Relaxed structures: Ti2CN

In Ti2CN, every Ti atom was replaced by V, Zr or Hf. Each began in the structure of Ti2CN, and the atoms and the lattice relaxed within its symmetry.

V2CN (R-3m), relaxed in PBE (Quantum ESPRESSO):
{"group": "R-3m", "cell": {"a": 2.93, "c": 14.336}, "sites": [["C", "3a", 0, 0, 0], ["N", "3b", 0, 0, 0.5], ["V", "6c", 0, 0, 0.2556]]}

V2CN (R-3m), held on the lattice of Ti2CN, relaxed in PBE (Quantum ESPRESSO):
{"group": "R-3m", "cell": {"a": 3.03, "c": 14.89}, "sites": [["C", "3a", 0, 0, 0], ["N", "3b", 0, 0, 0.5], ["V", "6c", 0, 0, 0.257]]}
